Monoclinic Ca2LaTaO6 from first principles

Ca2LaTaO6 was built from Ba2LaTaO6 (C2/m) by replacing Ba by Ca.

How was it computed?
Our DFT code relaxed the cell in r2SCAN, with our DFT code's soft PAW datasets, plane waves to 500 eV, Gaussian smearing of 0.02 eV. That geometry also served for the hybrid HSE06 (VASP). A copy was also relaxed with PBEsol (our DFT code).

Computing times, on virtual CPUs of a shared AMD EPYC server
Method | k-points | One run
r2SCAN (our DFT code) | 6×6×6 | 74 s on 1 CPU
PBEsol (our DFT code) | 6×6×6 | 49 s on 1 CPU
r2SCAN+D3(BJ) (our DFT code) | 6×6×6 | 2 min on 2 CPUs
TM (VASP) | 6×6×6 | not given
DSH (our DFT code) | 3×3×3 | 56 s on 1 CPU
HSE06 (VASP) | 3×3×3 | not given
HSE06+BSE (VASP) | 5×5×5 | not given
One run is the wall time to compute the 10-atom cell from scratch, at fixed geometry with those k-points, plus any analysis of its bands, orbitals and charges, which differs between methods. One run of DSH (our DFT code) leaves out the run for its permittivity. The time of a method with +BSE in its name includes its semilocal bands and screening, but not the run whose gap it borrows.

Where are the atoms?
The crystal is monoclinic (C2/m). Its primitive cell in POSCAR format:
Ca2LaTaO6
1.0
4.9745 -2.9478 0.1089
4.9745 2.9478 0.1089
-3.2514 0 4.8014
O Ca La Ta
6 2 1 1
Direct
0.284 0.284 0.1438
0.716 0.716 0.8562
0.8147 0.3443 0.356
0.1853 0.6557 0.644
0.6557 0.1853 0.644
0.3443 0.8147 0.356
0.2468 0.2468 0.7098
0.7532 0.7532 0.2902
0 0 0
0.5 0.5 0.5

What does the calculation predict?
Band gap (eV): r2SCAN gives 3.94, HSE06 gives 4.92, PBEsol gives 3.41
Formation energy (eV/atom): r2SCAN gives −3.340, PBEsol gives −3.142
Volume per atom (Å³): r2SCAN gives 14.29, PBEsol gives 14.07
Bulk modulus (GPa): PBEsol gives 139
Harmonic-mean electron mass (m_e): r2SCAN gives 0.814, PBEsol gives 0.776
Harmonic-mean hole mass (m_e): r2SCAN gives 2.27, PBEsol gives 2.18

In r2SCAN the gap is indirect; the valence edge is mainly O p; the conduction edge is mainly Ta d and La d. The hybrid DSH in our DFT code disagrees on the band gap, giving 6.21 eV.

What is known of its stability?
At 0 K, r2SCAN finds it unstable, with imaginary vibration at the zone centre (down to 37i cm⁻¹).